Computed properties of Mo2MnFe (P4/mmm)

Mo2MnFe was built from V2MnCo (P4/mmm; itself made from TiFe by substitution) by replacing Co by Fe, then replacing V by Mo.

Method
We optimised the atoms and lattice with plane-wave PBEsol in VASP, keeping the symmetry. We then ran all-electron LDA (FLEUR) on the result. For comparison we relaxed it with the machine-learned potential MACE-MPA-0.

Computing times, on virtual CPUs of a shared Intel Xeon server
Method | k-points | One run
PBEsol (VASP) | 12×12×6 | not given
LDA (FLEUR) | 12×12×6 | 15 min on 2 CPUs
MACE-MPA-0 | n/a | under 1 s on 1 CPU
One run is the wall time to compute the 4-atom cell from scratch, at fixed geometry with those k-points, plus any analysis of its bands, orbitals and charges, which differs between methods.

The formation energy's elemental references include antiferromagnetic fcc Mn. The Fermi velocity is from interpolated bands, which at times puts it 10 to 20% too low. The density of states is a broadened average over interpolated bands, and can be 20% or more from the value at the Fermi level itself. Bulk Mo2MnFe was computed with parallel spins. At its relaxed geometry under PBEsol, the lower of two antiparallel starts ends within 15 meV per magnetic atom, so the true order is left open.

Properties
Property | PBEsol | MACE-MPA-0 | LDA
Formation energy (eV/atom) | 0.151 | 0.131 | n/a
Spin moment per atom (μB) | 0.51 | n/a | 0.48
Volume per atom (Å³) | 13.00 | 13.38 | n/a
Bulk modulus (GPa) | n/a | 193 | n/a
Density of states at E_F (states/eV per atom) | 1.17 | n/a | 1.29
Mean Fermi velocity (10⁵ m/s) | 2.5 | n/a | 2.4

It has no band gap in PBEsol, and the states at the Fermi level are mainly Mo d and Mn d.

Stability
At 0 K, MACE-MPA-0 finds it unstable, with imaginary vibration in a supercell of 16 atoms (down to 29i cm⁻¹). In PBEsol it is unstable against its elements.

Structure
data_Mo2MnFe
_symmetry_space_group_name_H-M 'P4/mmm'
_symmetry_Int_Tables_number 123
_cell_length_a 2.98
_cell_length_b 2.98
_cell_length_c 5.854
_cell_angle_alpha 90
_cell_angle_beta 90
_cell_angle_gamma 90
loop_
_atom_site_label
_atom_site_fract_x
_atom_site_fract_y
_atom_site_fract_z
Mo1 0 0 0.25
Mn1 0.5 0.5 0
Fe1 0.5 0.5 0.5